Relaxed structures: Ba2AgGa4Ge3

One point defect at a time was put into Ba2AgGa4Ge3: Ga-on-Ge antisite (5-fold site); Ba vacancy. The perfect cell has 30 atoms. Its lattice was held, and the atoms relaxed.

Ba2AgGa4Ge3 (P-4m2), relaxed in r2SCAN:
{"group": "P-4m2", "cell": {"a": 4.695, "c": 10.415}, "sites": [["Ag", "1a", 0, 0, 0], ["Ba", "2g", 0, 0.5, 0.2501], ["Ga", "1c", 0.5, 0.5, 0.5], ["Ga", "1d", 0, 0, 0.5], ["Ga", "2g", 0, 0.5, 0.8752], ["Ge", "1b", 0.5, 0.5, 0], ["Ge", "2g", 0, 0.5, 0.6236]]}

Ba2AgGa4Ge3 (P-4m2), relaxed in PBEsol:
{"group": "P-4m2", "cell": {"a": 4.648, "c": 10.295}, "sites": [["Ag", "1a", 0, 0, 0], ["Ba", "2g", 0, 0.5, 0.2506], ["Ga", "1c", 0.5, 0.5, 0.5], ["Ga", "1d", 0, 0, 0.5], ["Ga", "2g", 0, 0.5, 0.8754], ["Ge", "1b", 0.5, 0.5, 0], ["Ge", "2g", 0, 0.5, 0.6243]]}

Ba2AgGa4Ge3 (P-4m2), relaxed in r2SCAN+D3(BJ)-ATM:
{"group": "P-4m2", "cell": {"a": 4.672, "c": 10.36}, "sites": [["Ag", "1a", 0, 0, 0], ["Ba", "2g", 0, 0.5, 0.2501], ["Ga", "1c", 0.5, 0.5, 0.5], ["Ga", "1d", 0, 0, 0.5], ["Ga", "2g", 0, 0.5, 0.8749], ["Ge", "1b", 0.5, 0.5, 0], ["Ge", "2g", 0, 0.5, 0.6238]]}

A neutral Ga-on-Ge antisite (5-fold site) in Ba2AgGa4Ge3 (P-4m2), 30-atom cell, relaxed in r2SCAN:
30
Lattice="-4.6953 4.6953 0 0 0 10.4151 9.3907 4.6953 0" pbc="T T T"
Ge -2.311 2.33 0.006
Ge 2.311 2.365 0.006
Ag 0.014 4.693 0.007
Ag 9.376 4.698 0.007
Ga -2.348 4.695 1.286
Ga 2.363 4.711 1.308
Ga 7.027 4.68 1.308
Ba 0 2.348 2.611
Ba 4.676 2.341 2.627
Ba 4.715 7.05 2.627
Ge -2.348 4.695 3.893
Ge 2.34 4.694 3.908
Ge 7.05 4.697 3.908
Ga 0.015 0.027 5.225
Ga 2.318 2.338 5.221
Ga -2.318 2.357 5.221
Ga -0.015 4.669 5.225
Ga 4.695 4.695 5.192
Ga 2.348 7.043 5.194
Ga 0 2.348 6.522
Ge 4.693 2.348 6.484
Ge 4.698 7.043 6.484
Ba -2.348 4.695 7.82
Ba 2.346 4.702 7.795
Ba 7.044 4.689 7.795
Ga 0 2.348 9.085
Ga 4.679 2.345 9.114
Ga 4.711 7.046 9.114
Ag 4.695 4.695 10.408
Ge 2.348 7.043 10.41

A neutral Ga-on-Ge antisite (5-fold site) in Ba2AgGa4Ge3 (P-4m2), 30-atom cell, relaxed in PBEsol:
30
Lattice="-4.6477 4.6477 0 0 0 10.2948 9.2962 4.6485 0" pbc="T T T"
Ge -2.296 2.304 0.006
Ge 2.296 2.344 0.006
Ag 0.016 4.646 0.007
Ag 9.281 4.65 0.007
Ga -2.324 4.648 1.264
Ga 6.957 4.632 1.289
Ga 2.339 4.665 1.289
Ba 0 2.324 2.582
Ba 4.63 2.318 2.602
Ba 4.666 6.979 2.602
Ge -2.324 4.648 3.84
Ge 2.316 4.645 3.858
Ge 6.981 4.652 3.858
Ga 4.648 4.648 5.133
Ga 2.324 6.972 5.135
Ga 0.015 0.027 5.163
Ga -2.295 2.334 5.159
Ga 2.295 2.314 5.159
Ga -0.015 4.621 5.163
Ge 4.644 2.322 6.419
Ge 4.652 6.974 6.419
Ga 0 2.324 6.454
Ba -2.324 4.648 7.726
Ba 6.973 4.642 7.699
Ba 2.323 4.654 7.699
Ga 0 2.324 8.988
Ga 4.633 2.321 9.012
Ga 4.663 6.976 9.012
Ag 4.648 4.648 10.289
Ge 2.324 6.972 10.287

A neutral Ga-on-Ge antisite (5-fold site) in Ba2AgGa4Ge3 (P-4m2), 30-atom cell, relaxed in r2SCAN+D3(BJ)-ATM:
30
Lattice="-4.6718 4.6718 0 0 0 10.3598 9.3436 4.6718 0" pbc="T T T"
Ge -2.302 2.32 0.006
Ge 2.302 2.352 0.006
Ag 0.013 4.67 0.007
Ag 9.33 4.674 0.007
Ga -2.336 4.672 1.284
Ga 2.351 4.687 1.303
Ga 6.993 4.657 1.303
Ba 0 2.336 2.597
Ba 4.653 2.329 2.613
Ba 4.69 7.014 2.613
Ge -2.336 4.672 3.872
Ge 2.33 4.671 3.886
Ge 7.014 4.673 3.886
Ga 0.014 0.027 5.196
Ga -2.306 2.344 5.193
Ga 2.306 2.327 5.193
Ga -0.014 4.644 5.196
Ga 4.672 4.672 5.165
Ga 2.336 7.008 5.168
Ga 0 2.336 6.489
Ge 4.669 2.336 6.452
Ge 4.675 7.008 6.452
Ba -2.336 4.672 7.777
Ba 2.334 4.678 7.754
Ba 7.009 4.665 7.754
Ga 0 2.336 9.035
Ga 4.657 2.333 9.062
Ga 4.687 7.01 9.062
Ag 4.672 4.672 10.353
Ge 2.336 7.008 10.355

A neutral Ba vacancy in Ba2AgGa4Ge3 (P-4m2), 30-atom cell, relaxed in r2SCAN:
29
Lattice="-4.6953 4.6953 0 0 0 10.4151 9.3907 4.6953 0" pbc="T T T"
Ag 0.016 0.051 0.018
Ag -0.016 4.645 0.018
Ag 4.695 4.695 0.019
Ge 2.348 7.043 0.029
Ge 2.248 2.291 0.06
Ge -2.248 2.404 0.06
Ga 2.325 4.642 1.322
Ga 7.066 4.748 1.322
Ga -2.348 4.695 1.361
Ba 4.684 2.343 2.636
Ba 4.707 7.047 2.636
Ge -2.348 4.695 3.891
Ge 2.33 4.694 3.911
Ge 7.061 4.697 3.911
Ga 0.003 0.077 5.123
Ga -2.266 2.348 5.121
Ga 2.266 2.347 5.121
Ga -0.003 4.619 5.123
Ga 4.695 4.695 5.233
Ga 2.348 7.043 5.233
Ge 0 2.348 6.513
Ge -0.021 7.019 6.493
Ge 4.717 7.067 6.493
Ba -2.348 4.695 7.743
Ba 2.349 4.691 7.81
Ba 7.042 4.7 7.81
Ga 0 2.348 9.088
Ga 4.649 2.347 9.137
Ga 4.741 7.044 9.137

A neutral Ba vacancy in Ba2AgGa4Ge3 (P-4m2), 30-atom cell, relaxed in PBEsol:
29
Lattice="-4.6477 4.6477 0 0 0 10.2948 9.2962 4.6485 0" pbc="T T T"
Ag 0.014 0.041 0.013
Ag -0.014 4.607 0.013
Ag 4.648 4.648 0.017
Ge 2.324 6.972 0.022
Ge 2.235 2.276 0.054
Ge -2.234 2.372 0.054
Ga -2.324 4.648 1.333
Ga 2.301 4.605 1.296
Ga 6.995 4.691 1.296
Ba 4.636 2.322 2.611
Ba 4.661 6.974 2.611
Ge -2.324 4.648 3.844
Ge 6.985 4.644 3.86
Ge 2.312 4.652 3.86
Ga 0.003 0.067 5.073
Ga -2.253 2.324 5.071
Ga 2.253 2.324 5.071
Ga -0.003 4.581 5.073
Ga 4.648 4.648 5.175
Ga 2.324 6.972 5.176
Ge -0.025 6.944 6.428
Ge 4.674 7 6.428
Ge 0 2.324 6.451
Ba -2.324 4.648 7.652
Ba 2.324 4.643 7.711
Ba 6.973 4.653 7.711
Ga 0 2.324 8.986
Ga 4.6 2.322 9.033
Ga 4.696 6.974 9.033

A neutral Ba vacancy in Ba2AgGa4Ge3 (P-4m2), 30-atom cell, relaxed in r2SCAN+D3(BJ)-ATM:
29
Lattice="-4.6718 4.6718 0 0 0 10.3598 9.3436 4.6718 0" pbc="T T T"
Ag 0.016 0.053 0.021
Ag -0.016 4.619 0.021
Ag 4.672 4.672 0.018
Ge 2.336 7.008 0.028
Ge 2.234 2.281 0.061
Ge -2.234 2.391 0.061
Ga 2.312 4.618 1.318
Ga 7.031 4.725 1.318
Ga -2.336 4.672 1.357
Ba 4.66 2.332 2.621
Ba 4.683 7.011 2.621
Ge -2.336 4.672 3.869
Ge 2.317 4.67 3.888
Ge 7.026 4.674 3.888
Ga 0.004 0.076 5.096
Ga -2.255 2.336 5.093
Ga 2.255 2.335 5.093
Ga -0.004 4.595 5.096
Ga 4.672 4.672 5.205
Ga 2.336 7.008 5.205
Ge 0 2.336 6.479
Ge -0.022 6.982 6.459
Ge 4.694 7.033 6.459
Ba -2.336 4.672 7.703
Ba 2.337 4.667 7.769
Ba 7.007 4.676 7.769
Ga 0 2.336 9.035
Ga 4.625 2.333 9.086
Ga 4.719 7.011 9.086
